Orthorhombic TaW2Ge6 from first principles

This crystal was modelled from TaNb2Ge6 (C222) by replacing Nb by W.

Method
We optimised the atoms and lattice with plane-wave r2SCAN, keeping the symmetry. For comparison we relaxed it with PBEsol and the machine-learned potential PET-OMat-S.

Computing times, on virtual CPUs of a shared AMD EPYC server
Method | k-points | One run
r2SCAN | 7×7×5 | 74 s on 1 CPU
PBEsol | 7×7×5 | 51 s on 1 CPU
r2SCAN+SOC | 7×7×5 | 1.8 min on 2 CPUs
HSE06 | 7×7×5 | 84 s on 6 CPUs
PET-OMat-S | n/a | under 1 s on 1 CPU
One run is the wall time to compute the 9-atom cell from scratch, at fixed geometry with those k-points, plus any analysis of its bands, orbitals and charges, which differs between methods.

The resistivity is only the part that phonons cause in a perfect, ordered crystal, by the Boltzmann equation with harmonic phonons and no thermal expansion. In tests, half of 74 compounds measured 1.1 to 2 times r2SCAN's value, or 1.2 to 2.1 times PBEsol's, in part from their defects. A quarter measured more, carbides often several times as much, and a few about a third less than was computed. Spin-orbit coupling is left out, and can matter with Ta or W: in tests with Ta, W, Re, Ir and Pt, leaving it out put the resistivity 4 to 36% low. The mean over directions is the inverse of the mean conductivity, and is near a polycrystal's value.

Structure
{"space_group": "C222 (No. 21)", "abc_angstrom": [4.898, 8.422, 6.711], "angles": [90, 90, 90], "sites": [["Ge", "4g", 0, 0.3345, 0], ["Ge", "8l", 0.2527, 0.083, 0.3348], ["W", "4k", 0.25, 0.25, 0.6657], ["Ta", "2a", 0, 0, 0]]}

Properties
Method | Formation energy (eV/atom) | Volume per atom (Å³) | Resistivity from phonons at 300 K (mean over directions), in μΩ cm | Bulk modulus (GPa)
r2SCAN | 0.085 | 15.38 | 66.5 | n/a
PBEsol | −0.071 | 15.22 | 60.8 | 181
PET-OMat-S | 0.026 | 15.78 | n/a | 159

It has no band gap in r2SCAN. It has none in HSE06 either.

Stability
At 0 K, r2SCAN finds no imaginary vibration in a supercell of 72 atoms. In r2SCAN it is unstable against its elements.